Relaxed structures: Ba4GeP

Superlattices of Ba4GeP and Ba4PbP were built with (001) interfaces. Each has n planes of Ge and then n of Pb, and n was varied. Each stands free: its atoms and lattice relaxed, so the two kinds of layer share one in-plane lattice. The two pure crystals are given unstrained, in the same structure.

Ba4GeP (P4/mmm), relaxed in HSEsol:
{"group": "P4/mmm", "cell": {"a": 5.491, "c": 7.738}, "sites": [["Ba", "4i", 0, 0.5, 0.2572], ["Ge", "1a", 0, 0, 0], ["P", "1d", 0.5, 0.5, 0.5]]}

Ba4GeP (P4/mmm), relaxed in HSE06:
{"group": "P4/mmm", "cell": {"a": 5.561, "c": 7.841}, "sites": [["Ba", "4i", 0, 0.5, 0.2566], ["Ge", "1a", 0, 0, 0], ["P", "1d", 0.5, 0.5, 0.5]]}

Ba8PbGeP2 (P4/mmm), 1 + 1 superlattice, relaxed in PBEsol:
{"group": "P4/mmm", "cell": {"a": 5.53, "c": 15.624}, "sites": [["Ba", "4i", 0, 0.5, 0.1387], ["Ba", "4i", 0, 0.5, 0.3741], ["Ge", "1b", 0, 0, 0.5], ["P", "2h", 0.5, 0.5, 0.2554], ["Pb", "1a", 0, 0, 0]]}

Ba8PbGeP2 (P4/mmm), 1 + 1 superlattice, relaxed in HSEsol:
{"group": "P4/mmm", "cell": {"a": 5.563, "c": 15.685}, "sites": [["Ba", "4i", 0, 0.5, 0.1378], ["Ba", "4i", 0, 0.5, 0.3741], ["Ge", "1b", 0, 0, 0.5], ["P", "2h", 0.5, 0.5, 0.2548], ["Pb", "1a", 0, 0, 0]]}

Ba8PbGeP2 (P4/mmm), 1 + 1 superlattice, relaxed in HSE06:
{"group": "P4/mmm", "cell": {"a": 5.633, "c": 15.9}, "sites": [["Ba", "4i", 0, 0.5, 0.1373], ["Ba", "4i", 0, 0.5, 0.3743], ["Ge", "1b", 0, 0, 0.5], ["P", "2h", 0.5, 0.5, 0.2546], ["Pb", "1a", 0, 0, 0]]}

Ba8PbGeP2 (P4/mmm), 2 + 2 superlattice, relaxed in r2SCAN:
{"group": "P4/mmm", "cell": {"a": 5.632, "c": 31.773}, "sites": [["Ba", "4i", 0, 0.5, 0.0586], ["Ba", "4i", 0, 0.5, 0.1965], ["Ba", "4i", 0, 0.5, 0.3148], ["Ba", "4i", 0, 0.5, 0.4404], ["Ge", "2g", 0, 0, 0.3777], ["P", "1c", 0.5, 0.5, 0], ["P", "1d", 0.5, 0.5, 0.5], ["P", "2h", 0.5, 0.5, 0.255], ["Pb", "2g", 0, 0, 0.1277]]}

Ba8PbGeP2 (P4/mmm), 2 + 2 superlattice, relaxed in PBEsol:
{"group": "P4/mmm", "cell": {"a": 5.531, "c": 31.234}, "sites": [["Ba", "4i", 0, 0.5, 0.0584], ["Ba", "4i", 0, 0.5, 0.197], ["Ba", "4i", 0, 0.5, 0.3148], ["Ba", "4i", 0, 0.5, 0.4406], ["Ge", "2g", 0, 0, 0.3778], ["P", "1c", 0.5, 0.5, 0], ["P", "1d", 0.5, 0.5, 0.5], ["P", "2h", 0.5, 0.5, 0.2554], ["Pb", "2g", 0, 0, 0.1278]]}

Ba8PbGeP2 (P4/mmm), 2 + 2 superlattice, relaxed in HSEsol:
{"group": "P4/mmm", "cell": {"a": 5.563, "c": 31.366}, "sites": [["Ba", "4i", 0, 0.5, 0.0586], ["Ba", "4i", 0, 0.5, 0.1965], ["Ba", "4i", 0, 0.5, 0.3147], ["Ba", "4i", 0, 0.5, 0.4405], ["Ge", "2g", 0, 0, 0.3777], ["P", "1c", 0.5, 0.5, 0], ["P", "1d", 0.5, 0.5, 0.5], ["P", "2h", 0.5, 0.5, 0.2551], ["Pb", "2g", 0, 0, 0.1277]]}

Ba8PbGeP2 (P4/mmm), 2 + 2 superlattice, relaxed in HSE06:
{"group": "P4/mmm", "cell": {"a": 5.633, "c": 31.796}, "sites": [["Ba", "4i", 0, 0.5, 0.0588], ["Ba", "4i", 0, 0.5, 0.1962], ["Ba", "4i", 0, 0.5, 0.3147], ["Ba", "4i", 0, 0.5, 0.4404], ["Ge", "2g", 0, 0, 0.3776], ["P", "1c", 0.5, 0.5, 0], ["P", "1d", 0.5, 0.5, 0.5], ["P", "2h", 0.5, 0.5, 0.2549], ["Pb", "2g", 0, 0, 0.1277]]}

Ba4PbP (P4/mmm), relaxed in PBEsol:
{"group": "P4/mmm", "cell": {"a": 5.59, "c": 7.946}, "sites": [["Ba", "4i", 0, 0.5, 0.2711], ["P", "1d", 0.5, 0.5, 0.5], ["Pb", "1a", 0, 0, 0]]}

Ba4PbP (P4/mmm), relaxed in HSEsol:
{"group": "P4/mmm", "cell": {"a": 5.622, "c": 7.977}, "sites": [["Ba", "4i", 0, 0.5, 0.27], ["P", "1d", 0.5, 0.5, 0.5], ["Pb", "1a", 0, 0, 0]]}

Ba4PbP (P4/mmm), relaxed in HSE06:
{"group": "P4/mmm", "cell": {"a": 5.694, "c": 8.087}, "sites": [["Ba", "4i", 0, 0.5, 0.2692], ["P", "1d", 0.5, 0.5, 0.5], ["Pb", "1a", 0, 0, 0]]}
